Relaxed structures: Ga2SeS

Hydrostatic pressure was applied to Ga2SeS. The atoms and the lattice relaxed at each pressure.

Ga2SeS (R3m), at 1.5 GPa, relaxed in PBE+D3(BJ) (GPAW):
{"group": "R3m", "cell": {"a": 3.665, "c": 22.802}, "sites": [["Ga", "3a", 0, 0, 0.0515], ["Ga", "3a", 0, 0, 0.9447], ["S", "3a", 0, 0, 0.2313], ["Se", "3a", 0, 0, 0.4386]]}

Ga2SeS (R3m), at 3 GPa, relaxed in PBE+D3(BJ) (GPAW):
{"group": "R3m", "cell": {"a": 3.638, "c": 22.423}, "sites": [["Ga", "3a", 0, 0, 0.056], ["Ga", "3a", 0, 0, 0.948], ["S", "3a", 0, 0, 0.7703], ["Se", "3a", 0, 0, 0.5598]]}

Ga2SeS (R3m), at 4.5 GPa, relaxed in PBE+D3(BJ) (GPAW):
{"group": "R3m", "cell": {"a": 3.614, "c": 22.145}, "sites": [["Ga", "3a", 0, 0, 0.0524], ["Ga", "3a", 0, 0, 0.9436], ["S", "3a", 0, 0, 0.2285], ["Se", "3a", 0, 0, 0.4415]]}

Ga2SeS (R3m), at 6 GPa, relaxed in PBE+D3(BJ) (GPAW):
{"group": "R3m", "cell": {"a": 3.591, "c": 21.925}, "sites": [["Ga", "3a", 0, 0, 0.0526], ["Ga", "3a", 0, 0, 0.9433], ["S", "3a", 0, 0, 0.2276], ["Se", "3a", 0, 0, 0.4425]]}
